Relaxed structures: CsNaHgTe2

In CsNaHgTe2, one Te atom in 12 was replaced by S or As. All runs used one cell of 30 atoms, in which the atoms and the lattice relaxed.

CsNaHgTe2 (C2/m), relaxed in HSE06:
{"group": "C2/m", "cell": {"a": 7.208, "b": 16.293, "c": 7.036, "beta": 90.09}, "sites": [["Cs", "4i", 0.2499, 0, 0.7246], ["Hg", "4f", 0.25, 0.25, 0.5], ["Na", "4g", 0, 0.25, 0], ["Te", "8j", 0.2498, 0.368, 0.7554]]}

CsNaHgTe2 (C2/m), relaxed in r2SCAN+D4:
{"group": "C2/m", "cell": {"a": 7.049, "b": 16.175, "c": 6.938, "beta": 90.11}, "sites": [["Cs", "4i", 0.2498, 0, 0.7304], ["Hg", "4f", 0.25, 0.25, 0.5], ["Na", "4g", 0, 0.2501, 0], ["Te", "8j", 0.2498, 0.3701, 0.7566]]}

CsNaHgTe2 (C2/m), relaxed in HISS:
{"group": "C2/m", "cell": {"a": 7.128, "b": 16.229, "c": 7.016, "beta": 90.01}, "sites": [["Cs", "4i", 0.25, 0, 0.7262], ["Hg", "4f", 0.25, 0.25, 0.5], ["Na", "4g", 0, 0.25, 0], ["Te", "8j", 0.25, 0.3683, 0.7536]]}

S substituting for Te in CsNaHgTe2 (C2/m), 1 in 12, relaxed in HSE06:
30
Lattice="-7.1862 0.0514 6.9915 3.5951 -8.0658 6.9341 3.5778 8.1455 7.0351" pbc="T T T"
Hg 0.001 0.038 3.475
Te -0.017 1.948 5.285
Na -5.443 0.144 6.857
Na -1.825 0.032 6.999
Na 1.774 0.034 6.999
Te 0.054 -6.091 8.599
Te -0.028 -1.873 8.729
Te -3.63 1.98 8.683
Te 3.571 1.991 8.696
Te 3.601 6.279 8.699
Cs 3.596 -3.982 8.87
Cs -0.008 4.147 8.914
Cs -3.598 -4.139 9.055
Hg -3.635 0.03 10.452
Hg -0.021 0.073 10.5
Hg 3.564 0.054 10.472
Cs -0.037 -4.038 12.049
Cs -3.597 4.117 12.092
Cs 3.563 4.134 12.08
S -3.561 -6.367 12.21
Te -3.604 -1.857 12.29
Te 3.587 -1.846 12.284
Te -0.01 2.017 12.271
Te -0.016 6.277 12.29
Na 5.465 0.193 13.838
Na -1.807 0.109 13.987
Na 1.807 0.104 13.982
Te -0.007 -1.737 15.749
Hg 3.639 0.102 17.401
Hg 0.008 0.129 17.589

S substituting for Te in CsNaHgTe2 (C2/m), 1 in 12, relaxed in PBEsol:
30
Lattice="-6.9582 0.046 6.8581 3.4752 -7.8664 6.8007 3.4559 7.9326 6.8876" pbc="T T T"
Hg 0 0.028 3.406
Te -0.032 1.971 5.175
Na -5.26 0.155 6.711
Na -1.768 0.019 6.877
Na 1.703 0.024 6.867
Te 0.05 -5.879 8.449
Te -3.509 2.014 8.527
Te 3.441 2.011 8.532
Te 3.494 6.04 8.503
Te -0.036 -1.924 8.574
Cs 3.475 -3.891 8.662
Cs -0.016 4.032 8.707
Cs -3.479 -4.021 8.833
Hg -3.534 0.026 10.246
Hg 3.421 0.031 10.256
Hg -0.03 0.055 10.304
Hg 0.058 7.935 10.26
Cs -0.096 -3.973 11.847
Cs -3.496 4.008 11.89
Cs 3.502 3.989 11.857
S -3.456 -6.091 11.961
Te -3.496 -1.886 12.05
Te 3.451 -1.902 12.029
Te -0.007 2.043 12.022
Te -0.017 6.016 12.048
Na 5.272 0.18 13.544
Na -1.759 0.109 13.71
Na 1.737 0.081 13.704
Te -0.023 -1.773 15.459
Hg -0.007 0.154 17.231

S substituting for Te in CsNaHgTe2 (C2/m), 1 in 12, relaxed in r2SCAN:
30
Lattice="-7.0766 0.0425 6.9573 3.5383 -8.0444 6.9082 3.5225 8.1081 6.9899" pbc="T T T"
Hg 0 0.029 3.457
Te -0.022 1.949 5.266
Na -5.358 0.15 6.813
Na -1.795 0.02 6.975
Na 1.743 0.02 6.968
Te 0.051 -6.077 8.567
Te -3.572 1.986 8.641
Te 3.512 1.986 8.649
Te 3.552 6.235 8.625
Te -0.031 -1.905 8.684
Cs 3.539 -3.99 8.798
Cs -0.011 4.117 8.842
Cs -3.538 -4.114 8.958
Hg -3.582 0.023 10.403
Hg 3.503 0.034 10.417
Hg 0.047 8.113 10.412
Hg -0.02 0.051 10.451
Cs -0.082 -4.061 12.019
Cs 3.563 4.078 12.032
Cs -3.548 4.096 12.06
S -3.512 -6.291 12.162
Te -3.548 -1.882 12.232
Te 3.523 -1.879 12.224
Te -0.005 2.013 12.211
Te -0.013 6.214 12.236
Na 5.376 0.18 13.755
Na -1.782 0.096 13.914
Na 1.775 0.08 13.912
Te -0.014 -1.752 15.686
Hg 0.002 0.149 17.501

S substituting for Te in CsNaHgTe2 (C2/m), 1 in 12, relaxed in r2SCAN+D4:
30
Lattice="-7.018 0.0352 6.9035 3.5067 -8.0092 6.8607 3.4933 8.0615 6.9276" pbc="T T T"
Hg -0.002 0.025 3.432
Te -0.023 1.95 5.23
Na -5.313 0.148 6.761
Na -1.779 0.014 6.921
Na 1.727 0.013 6.912
Te 0.045 -6.046 8.508
Te 3.523 6.183 8.542
Te -0.031 -1.921 8.609
Te -3.539 1.985 8.572
Te 3.482 1.982 8.577
Cs 3.506 -3.987 8.712
Cs -0.01 4.087 8.762
Cs -3.507 -4.095 8.872
Hg -3.552 0.014 10.322
Hg 3.472 0.021 10.333
Hg 0.044 8.056 10.327
Hg -0.02 0.039 10.369
Cs -0.09 -4.05 11.94
Cs 3.55 4.041 11.942
Cs -3.521 4.067 11.973
S -3.491 -6.243 12.082
Te -3.517 -1.898 12.14
Te 3.489 -1.897 12.13
Te -0.004 2.008 12.119
Te -0.014 6.154 12.145
Na 5.326 0.168 13.646
Na -1.768 0.084 13.803
Na 1.757 0.066 13.801
Te -0.016 -1.767 15.564
Hg -0.003 0.146 17.364

S substituting for Te in CsNaHgTe2 (C2/m), 1 in 12, relaxed in HISS:
30
Lattice="-7.0932 0.0632 6.9736 3.5609 -8.0252 6.9152 3.5363 8.1185 7.0361" pbc="T T T"
Hg 0.004 0.045 3.466
Te -0.015 1.949 5.265
Na -5.369 0.162 6.832
Na -1.8 0.035 6.989
Na 1.755 0.042 6.992
Te 0.064 -6.05 8.585
Te -0.024 -1.862 8.733
Te -3.58 1.989 8.68
Te 3.532 1.997 8.697
Te 3.562 6.264 8.704
Cs 3.56 -3.941 8.857
Cs -0.007 4.143 8.889
Cs -3.544 -4.107 9.035
Hg -3.585 0.044 10.434
Hg -0.015 0.084 10.484
Hg 3.527 0.065 10.459
Hg 0.054 8.144 10.455
Cs -0.038 -4.02 12.038
S -3.495 -6.318 12.146
Cs -3.542 4.115 12.09
Cs 3.533 4.124 12.078
Te 0.003 2.028 12.236
Te -3.551 -1.837 12.259
Te 3.558 -1.829 12.257
Te -0.008 6.259 12.265
Na 5.414 0.22 13.811
Na -1.774 0.127 13.962
Na 1.797 0.118 13.96
Te 0.003 -1.722 15.731
Hg 0.027 0.149 17.546

As substituting for Te in CsNaHgTe2 (C2/m), 1 in 12, spin-polarized, relaxed in HSE06:
30
Lattice="-7.2056 -0.0193 7.0119 3.5888 -8.1885 7.0192 3.5701 8.126 6.9559" pbc="T T T"
Hg -0.02 -0.02 3.514
Te -0.013 1.92 5.291
Na -5.479 -0.096 7.029
Na -1.837 -0.006 6.99
Na 1.786 -0.007 7.011
Te 0.065 -6.239 8.682
Te -0.032 -1.935 8.706
Te -3.68 1.868 8.694
Te 3.599 1.901 8.75
Te 3.549 6.14 8.718
Cs 3.614 -4.128 8.88
Cs -0.071 4.053 8.881
Cs -3.591 -4.202 9.027
Hg -0.006 -8.165 10.476
Hg -3.663 -0.066 10.483
Hg 3.605 -0.057 10.503
Hg -0.038 -0.005 10.493
Cs -3.637 4.072 12.025
Cs 0.016 -4.052 12.088
Cs 3.464 4.095 12.082
Te -0.07 6.227 12.21
As -3.54 -6.399 12.277
Te -3.638 -1.969 12.302
Te 3.582 -1.99 12.281
Te -0.047 1.91 12.294
Na 5.454 -0.083 13.948
Na -1.82 -0.044 14.016
Na 1.777 -0.047 13.986
Te -0.02 -1.985 15.672
Hg -0.002 -0.077 17.527

As substituting for Te in CsNaHgTe2 (C2/m), 1 in 12, spin-polarized, relaxed in PBEsol:
30
Lattice="-6.9921 -0.0249 6.8633 3.4453 -7.9563 6.8395 3.4591 7.925 6.7961" pbc="T T T"
Hg -0.045 -0.021 3.423
Te -0.02 1.954 5.156
Na -1.786 -0.004 6.829
Na 1.718 -0.012 6.842
Na -5.31 -0.096 6.871
Te 0.029 -5.989 8.486
Te -0.045 -1.974 8.508
Te -3.579 1.918 8.497
Te 3.473 1.947 8.547
Te 3.431 5.91 8.506
Cs 3.461 -3.995 8.626
Cs -0.07 3.954 8.643
Cs -3.485 -4.07 8.748
Hg -3.585 -0.059 10.236
Hg -0.046 -0.007 10.247
Hg 3.489 -0.051 10.251
Cs -0.059 -3.97 11.845
Cs -3.544 3.972 11.804
Cs 3.398 3.974 11.832
Te -0.067 5.968 11.941
As -3.437 -6.091 12.02
Te -3.544 -2.008 12.003
Te 3.416 -2.017 11.988
Te -0.07 1.957 11.989
Na 5.244 -0.029 13.577
Na -1.794 -0.02 13.678
Na 1.686 -0.031 13.662
Te -0.068 -1.955 15.357
Hg 3.384 -0.021 17.035
Hg -0.04 0.008 17.154

As substituting for Te in CsNaHgTe2 (C2/m), 1 in 12, spin-polarized, relaxed in r2SCAN:
30
Lattice="-7.1029 -0.0167 6.9722 3.5219 -8.1503 6.9602 3.5207 8.1159 6.921" pbc="T T T"
Hg -0.022 -0.019 3.486
Te -0.016 1.937 5.255
Na -1.809 -0.002 6.946
Na -5.402 -0.079 6.976
Na 1.754 -0.001 6.964
Te 0.047 -6.198 8.618
Te -0.035 -1.945 8.649
Te -3.626 1.902 8.626
Te 3.537 1.929 8.686
Te 3.503 6.122 8.657
Cs 3.54 -4.088 8.793
Cs -0.062 4.049 8.807
Cs -3.54 -4.157 8.909
Hg -3.617 -0.046 10.409
Hg -0.04 -0.002 10.43
Hg 3.543 -0.043 10.433
Cs -0.037 -4.056 12.037
Cs -3.588 4.069 11.993
Cs 3.469 4.076 12.034
As -3.513 -6.321 12.206
Te -3.588 -1.964 12.221
Te 3.503 -1.986 12.209
Te -0.051 1.937 12.213
Te -0.061 6.194 12.159
Na 5.355 -0.049 13.843
Na -1.803 -0.02 13.925
Na 1.736 -0.028 13.902
Te -0.039 -1.953 15.597
Hg 3.497 -0.024 17.324
Hg -0.02 -0.015 17.433

As substituting for Te in CsNaHgTe2 (C2/m), 1 in 12, spin-polarized, relaxed in r2SCAN+D4:
30
Lattice="-7.0452 -0.0165 6.9177 3.4874 -8.1079 6.8997 3.4912 8.0801 6.8661" pbc="T T T"
Hg -0.024 -0.019 3.456
Te -0.017 1.944 5.215
Na -5.36 -0.077 6.916
Na -1.794 -0.001 6.889
Na 1.738 0 6.905
Te 0.038 -6.154 8.546
Te -3.598 1.912 8.546
Te -0.035 -1.951 8.573
Te 3.504 1.938 8.609
Te 3.473 6.081 8.581
Cs 3.503 -4.064 8.706
Cs -0.062 4.031 8.728
Cs -3.509 -4.128 8.819
Hg -3.589 -0.04 10.322
Hg -0.04 -0.003 10.346
Hg 3.51 -0.04 10.346
Cs -0.049 -4.041 11.949
Cs -3.562 4.047 11.911
Cs 3.453 4.053 11.944
As -3.496 -6.26 12.118
Te -3.559 -1.966 12.123
Te 3.465 -1.988 12.114
Te -0.054 1.945 12.116
Te -0.059 6.145 12.072
Na 5.302 -0.04 13.728
Na -1.792 -0.014 13.81
Na 1.715 -0.024 13.79
Te -0.045 -1.945 15.476
Hg 3.459 -0.024 17.186
Hg -0.027 0.004 17.297

As substituting for Te in CsNaHgTe2 (C2/m), 1 in 12, spin-polarized, relaxed in HISS:
30
Lattice="-7.1177 -0.0189 6.9904 3.5499 -8.1515 7.0023 3.5364 8.0966 6.9451" pbc="T T T"
Hg -0.017 -0.016 3.505
Te -0.01 1.921 5.267
Na -5.409 -0.089 7.005
Na -1.81 -0.008 6.973
Na 1.769 -0.003 6.996
Te 0.064 -6.206 8.676
Te -0.026 -1.934 8.699
Te -3.628 1.869 8.686
Te 3.56 1.904 8.745
Te 3.516 6.119 8.713
Cs 3.573 -4.101 8.853
Cs -0.059 4.037 8.851
Cs -3.543 -4.174 8.986
Hg -3.61 -0.062 10.457
Hg 3.568 -0.054 10.478
Hg -0.029 -0.005 10.469
Cs -3.584 4.054 12.01
Cs 0.014 -4.04 12.071
Cs 3.45 4.08 12.07
As -3.492 -6.361 12.225
Te 3.549 -1.982 12.244
Te -0.035 1.91 12.25
Te -0.056 6.197 12.174
Te -3.586 -1.963 12.26
Na 5.398 -0.071 13.918
Na -1.79 -0.037 13.98
Na 1.766 -0.041 13.955
Te -0.013 -1.976 15.65
Hg 3.535 -0.036 17.394
Hg 0.008 -0.068 17.483
